Relaxed structures: CsHS

In CsHS, every Cs atom was replaced by Na, K or Rb. Each began in the structure of CsHS, and the atoms and the lattice relaxed within its symmetry.

CsHS (I4/m), relaxed in LDA (GPAW):
{"group": "I4/m", "cell": {"a": 7.85, "c": 8.879}, "sites": [["Cs", "4d", 0, 0.5, 0.25], ["Cs", "4e", 0, 0, 0.2237], ["H", "8h", 0.0635, 0.2345, 0.5], ["S", "8h", 0.2349, 0.7595, 0.5]]}

CsHS (I4/m), relaxed in r2SCAN+D3(BJ) (our DFT code):
{"group": "I4/m", "cell": {"a": 8.197, "c": 9.103}, "sites": [["Cs", "4d", 0, 0.5, 0.25], ["Cs", "4e", 0, 0, 0.2313], ["H", "8h", 0.0833, 0.2401, 0.5], ["S", "8h", 0.241, 0.7515, 0.5]]}

CsHS (I4/m), relaxed in r2SCAN-L (VASP):
{"group": "I4/m", "cell": {"a": 8.235, "c": 9.096}, "sites": [["Cs", "4d", 0, 0.5, 0.25], ["Cs", "4e", 0, 0, 0.2328], ["H", "8h", 0.0853, 0.2407, 0.5], ["S", "8h", 0.2417, 0.7507, 0.5]]}

CsHS (I4/m), relaxed in SCAN0 (VASP):
{"group": "I4/m", "cell": {"a": 8.248, "c": 9.115}, "sites": [["Cs", "4d", 0, 0.5, 0.25], ["Cs", "4e", 0, 0, 0.2339], ["H", "8h", 0.0884, 0.2426, 0.5], ["S", "8h", 0.2433, 0.7491, 0.5]]}

NaHS (I4/m), relaxed in r2SCAN (our DFT code):
{"group": "I4/m", "cell": {"a": 7.306, "c": 7.823}, "sites": [["H", "8h", 0.1361, 0.2313, 0.5], ["Na", "4d", 0, 0.5, 0.25], ["Na", "4e", 0, 0, 0.2002], ["S", "8h", 0.1805, 0.2954, 0]]}

NaHS (I4/m), relaxed in PBEsol (our DFT code):
{"group": "I4/m", "cell": {"a": 7.135, "c": 7.805}, "sites": [["H", "8h", 0.1185, 0.2333, 0.5], ["Na", "4d", 0, 0.5, 0.25], ["Na", "4e", 0, 0, 0.2044], ["S", "8h", 0.19, 0.2945, 0]]}

NaHS (I4/m), relaxed in LDA (GPAW):
{"group": "I4/m", "cell": {"a": 6.97, "c": 7.621}, "sites": [["H", "8h", 0.1099, 0.2349, 0.5], ["Na", "4d", 0, 0.5, 0.25], ["Na", "4e", 0, 0, 0.2079], ["S", "8h", 0.1927, 0.2932, 0]]}

NaHS (I4/m), relaxed in r2SCAN-L (VASP):
{"group": "I4/m", "cell": {"a": 7.219, "c": 7.665}, "sites": [["H", "8h", 0.1321, 0.2327, 0.5], ["Na", "4d", 0, 0.5, 0.25], ["Na", "4e", 0, 0, 0.2076], ["S", "8h", 0.1826, 0.2934, 0]]}

NaHS (I4/m), relaxed in SCAN0 (VASP):
{"group": "I4/m", "cell": {"a": 7.292, "c": 7.748}, "sites": [["H", "8h", 0.1392, 0.2308, 0.5], ["Na", "4d", 0, 0.5, 0.25], ["Na", "4e", 0, 0, 0.2007], ["S", "8h", 0.1787, 0.2935, 0]]}

NaHS (I4/m), relaxed in HSE06 (VASP):
{"group": "I4/m", "cell": {"a": 7.376, "c": 7.911}, "sites": [["H", "8h", 0.1435, 0.2302, 0.5], ["Na", "4d", 0, 0.5, 0.25], ["Na", "4e", 0, 0, 0.1936], ["S", "8h", 0.1759, 0.2961, 0]]}

KHS (I4/m), relaxed in r2SCAN (our DFT code):
{"group": "I4/m", "cell": {"a": 7.65, "c": 8.406}, "sites": [["H", "8h", 0.0876, 0.2431, 0.5], ["K", "4d", 0, 0.5, 0.25], ["K", "4e", 0, 0, 0.2325], ["S", "8h", 0.2349, 0.2599, 0]]}

KHS (I4/m), relaxed in PBEsol (our DFT code):
{"group": "I4/m", "cell": {"a": 7.5, "c": 8.36}, "sites": [["H", "8h", 0.075, 0.242, 0.5], ["K", "4d", 0, 0.5, 0.25], ["K", "4e", 0, 0, 0.2295], ["S", "8h", 0.2389, 0.7403, 0.5]]}

KHS (I4/m), relaxed in LDA (GPAW):
{"group": "I4/m", "cell": {"a": 7.287, "c": 8.135}, "sites": [["H", "8h", 0.0648, 0.2437, 0.5], ["K", "4d", 0, 0.5, 0.25], ["K", "4e", 0, 0, 0.2313], ["S", "8h", 0.2426, 0.7436, 0.5]]}

KHS (I4/m), relaxed in r2SCAN-L (VASP):
{"group": "I4/m", "cell": {"a": 7.6, "c": 8.332}, "sites": [["H", "8h", 0.0857, 0.2435, 0.5], ["K", "4d", 0, 0.5, 0.25], ["K", "4e", 0, 0, 0.2343], ["S", "8h", 0.236, 0.2581, 0]]}

KHS (I4/m), relaxed in SCAN0 (VASP):
{"group": "I4/m", "cell": {"a": 7.625, "c": 8.349}, "sites": [["H", "8h", 0.0897, 0.2441, 0.5], ["K", "4d", 0, 0.5, 0.25], ["K", "4e", 0, 0, 0.2333], ["S", "8h", 0.2341, 0.2579, 0]]}

KHS (I4/m), relaxed in HSE06 (VASP):
{"group": "I4/m", "cell": {"a": 7.748, "c": 8.498}, "sites": [["H", "8h", 0.0997, 0.2398, 0.5], ["K", "4d", 0, 0.5, 0.25], ["K", "4e", 0, 0, 0.2278], ["S", "8h", 0.2263, 0.2674, 0]]}

RbHS (I4/m), relaxed in r2SCAN (our DFT code):
{"group": "I4/m", "cell": {"a": 7.922, "c": 8.752}, "sites": [["H", "8h", 0.0846, 0.2429, 0.5], ["Rb", "4d", 0, 0.5, 0.25], ["Rb", "4e", 0, 0, 0.2335], ["S", "8h", 0.2427, 0.7442, 0.5]]}

RbHS (I4/m), relaxed in PBEsol (our DFT code):
{"group": "I4/m", "cell": {"a": 7.748, "c": 8.673}, "sites": [["H", "8h", 0.0725, 0.2401, 0.5], ["Rb", "4d", 0, 0.5, 0.25], ["Rb", "4e", 0, 0, 0.2294], ["S", "8h", 0.2391, 0.7491, 0.5]]}

RbHS (I4/m), relaxed in LDA (GPAW):
{"group": "I4/m", "cell": {"a": 7.542, "c": 8.484}, "sites": [["H", "8h", 0.064, 0.2405, 0.5], ["Rb", "4d", 0, 0.5, 0.25], ["Rb", "4e", 0, 0, 0.2291], ["S", "8h", 0.2406, 0.7514, 0.5]]}

RbHS (I4/m), relaxed in r2SCAN+D3(BJ) (our DFT code):
{"group": "I4/m", "cell": {"a": 7.827, "c": 8.668}, "sites": [["H", "8h", 0.0813, 0.2434, 0.5], ["Rb", "4d", 0, 0.5, 0.25], ["Rb", "4e", 0, 0, 0.234], ["S", "8h", 0.2438, 0.7454, 0.5]]}

RbHS (I4/m), relaxed in r2SCAN-L (VASP):
{"group": "I4/m", "cell": {"a": 7.86, "c": 8.663}, "sites": [["H", "8h", 0.0837, 0.2432, 0.5], ["Rb", "4d", 0, 0.5, 0.25], ["Rb", "4e", 0, 0, 0.2346], ["S", "8h", 0.2436, 0.7442, 0.5]]}

RbHS (I4/m), relaxed in SCAN0 (VASP):
{"group": "I4/m", "cell": {"a": 7.889, "c": 8.69}, "sites": [["H", "8h", 0.0861, 0.2438, 0.5], ["Rb", "4d", 0, 0.5, 0.25], ["Rb", "4e", 0, 0, 0.2334], ["S", "8h", 0.2437, 0.2559, 0]]}

RbHS (I4/m), relaxed in HSE06 (VASP):
{"group": "I4/m", "cell": {"a": 8.008, "c": 8.82}, "sites": [["H", "8h", 0.092, 0.2418, 0.5], ["Rb", "4d", 0, 0.5, 0.25], ["Rb", "4e", 0, 0, 0.2311], ["S", "8h", 0.239, 0.7396, 0.5]]}

RbHS (I4/m), held on the lattice of CsHS, relaxed in r2SCAN (our DFT code):
{"group": "I4/m", "cell": {"a": 8.29, "c": 9.177}, "sites": [["H", "8h", 0.1059, 0.2383, 0.5], ["Rb", "4d", 0, 0.5, 0.25], ["Rb", "4e", 0, 0, 0.2281], ["S", "8h", 0.2311, 0.2678, 0]]}

RbHS (I4/m), held on the lattice of CsHS, relaxed in PBEsol (our DFT code):
{"group": "I4/m", "cell": {"a": 8.056, "c": 9.038}, "sites": [["H", "8h", 0.0883, 0.2368, 0.5], ["Rb", "4d", 0, 0.5, 0.25], ["Rb", "4e", 0, 0, 0.227], ["S", "8h", 0.2309, 0.7409, 0.5]]}

RbHS (I4/m), held on the lattice of CsHS, relaxed in LDA (GPAW):
{"group": "I4/m", "cell": {"a": 7.849, "c": 8.881}, "sites": [["H", "8h", 0.0763, 0.2381, 0.5], ["Rb", "4d", 0, 0.5, 0.25], ["Rb", "4e", 0, 0, 0.227], ["S", "8h", 0.2347, 0.7472, 0.5]]}

RbHS (I4/m), held on the lattice of CsHS, relaxed in r2SCAN-L (VASP):
{"group": "I4/m", "cell": {"a": 8.237, "c": 9.093}, "sites": [["H", "8h", 0.1044, 0.2388, 0.5], ["Rb", "4d", 0, 0.5, 0.25], ["Rb", "4e", 0, 0, 0.2297], ["S", "8h", 0.2318, 0.2665, 0]]}

RbHS (I4/m), held on the lattice of CsHS, relaxed in SCAN0 (VASP):
{"group": "I4/m", "cell": {"a": 8.242, "c": 9.111}, "sites": [["H", "8h", 0.1058, 0.2388, 0.5], ["Rb", "4d", 0, 0.5, 0.25], ["Rb", "4e", 0, 0, 0.2288], ["S", "8h", 0.2316, 0.2666, 0]]}

RbHS (I4/m), held on the lattice of CsHS, relaxed in HSE06 (VASP):
{"group": "I4/m", "cell": {"a": 8.367, "c": 9.222}, "sites": [["H", "8h", 0.1239, 0.2353, 0.5], ["Rb", "4d", 0, 0.5, 0.25], ["Rb", "4e", 0, 0, 0.2214], ["S", "8h", 0.2159, 0.2779, 0]]}
